Relaxed structures: CdHg2Zn2Se5

In CdHg2Zn2Se5, every Hg atom was replaced by Be, Mg, Cu or Pb. Each began in the structure of CdHg2Zn2Se5, and the atoms and the lattice relaxed within its symmetry.

CdCu2Zn2Se5 (R3m), relaxed in PBEsol:
{"group": "R3m", "cell": {"a": 3.949, "c": 49.301}, "sites": [["Cd", "3a", 0, 0, 0.9977], ["Cu", "3a", 0, 0, 0.4038], ["Cu", "3a", 0, 0, 0.5981], ["Se", "3a", 0, 0, 0.15], ["Se", "3a", 0, 0, 0.3558], ["Se", "3a", 0, 0, 0.5497], ["Se", "3a", 0, 0, 0.7505], ["Se", "3a", 0, 0, 0.9452], ["Zn", "3a", 0, 0, 0.1996], ["Zn", "3a", 0, 0, 0.7997]]}

CdCu2Zn2Se5 (R3m), relaxed in HSE06:
{"group": "R3m", "cell": {"a": 3.994, "c": 50.131}, "sites": [["Cd", "3a", 0, 0, 0.9979], ["Cu", "3a", 0, 0, 0.4035], ["Cu", "3a", 0, 0, 0.5979], ["Se", "3a", 0, 0, 0.15], ["Se", "3a", 0, 0, 0.3553], ["Se", "3a", 0, 0, 0.5494], ["Se", "3a", 0, 0, 0.7509], ["Se", "3a", 0, 0, 0.9457], ["Zn", "3a", 0, 0, 0.1995], ["Zn", "3a", 0, 0, 0.7999]]}

CdPb2Zn2Se5 (R3m), unstable to distortion according to a learned potential, relaxed in PBEsol:
{"group": "R3m", "cell": {"a": 4.136, "c": 58.59}, "sites": [["Cd", "3a", 0, 0, 0.001], ["Pb", "3a", 0, 0, 0.4064], ["Pb", "3a", 0, 0, 0.5962], ["Se", "3a", 0, 0, 0.047], ["Se", "3a", 0, 0, 0.2367], ["Se", "3a", 0, 0, 0.4617], ["Se", "3a", 0, 0, 0.6508], ["Se", "3a", 0, 0, 0.8497], ["Zn", "3a", 0, 0, 0.1937], ["Zn", "3a", 0, 0, 0.8069]]}

CdPb2Zn2Se5 (R3m), unstable to distortion according to a learned potential, relaxed in HSE06:
{"group": "R3m", "cell": {"a": 4.19, "c": 59.33}, "sites": [["Cd", "3a", 0, 0, 0.0007], ["Pb", "3a", 0, 0, 0.4058], ["Pb", "3a", 0, 0, 0.5958], ["Se", "3a", 0, 0, 0.0471], ["Se", "3a", 0, 0, 0.2371], ["Se", "3a", 0, 0, 0.4618], ["Se", "3a", 0, 0, 0.6512], ["Se", "3a", 0, 0, 0.8499], ["Zn", "3a", 0, 0, 0.1937], ["Zn", "3a", 0, 0, 0.8068]]}

CdPb2Zn2Se5 (R3m), held on the lattice of CdHg2Zn2Se5, relaxed in r2SCAN:
{"group": "R3m", "cell": {"a": 4.204, "c": 52.089}, "sites": [["Cd", "3a", 0, 0, 0.0008], ["Pb", "3a", 0, 0, 0.4036], ["Pb", "3a", 0, 0, 0.5928], ["Se", "3a", 0, 0, 0.1494], ["Se", "3a", 0, 0, 0.3477], ["Se", "3a", 0, 0, 0.5365], ["Se", "3a", 0, 0, 0.763], ["Se", "3a", 0, 0, 0.952], ["Zn", "3a", 0, 0, 0.1953], ["Zn", "3a", 0, 0, 0.8089]]}

CdPb2Zn2Se5 (R3m), held on the lattice of CdHg2Zn2Se5, relaxed in PBEsol:
{"group": "R3m", "cell": {"a": 4.178, "c": 51.64}, "sites": [["Cd", "3a", 0, 0, 0.0007], ["Pb", "3a", 0, 0, 0.4036], ["Pb", "3a", 0, 0, 0.5925], ["Se", "3a", 0, 0, 0.1494], ["Se", "3a", 0, 0, 0.3477], ["Se", "3a", 0, 0, 0.5361], ["Se", "3a", 0, 0, 0.7632], ["Se", "3a", 0, 0, 0.9518], ["Zn", "3a", 0, 0, 0.1957], ["Zn", "3a", 0, 0, 0.8094]]}

CdPb2Zn2Se5 (R3m), held on the lattice of CdHg2Zn2Se5, relaxed in HSE06:
{"group": "R3m", "cell": {"a": 4.222, "c": 52.05}, "sites": [["Cd", "3a", 0, 0, 0.9991], ["Pb", "3a", 0, 0, 0.4068], ["Pb", "3a", 0, 0, 0.5964], ["Se", "3a", 0, 0, 0.0481], ["Se", "3a", 0, 0, 0.2374], ["Se", "3a", 0, 0, 0.4632], ["Se", "3a", 0, 0, 0.6524], ["Se", "3a", 0, 0, 0.8508], ["Zn", "3a", 0, 0, 0.1912], ["Zn", "3a", 0, 0, 0.8047]]}
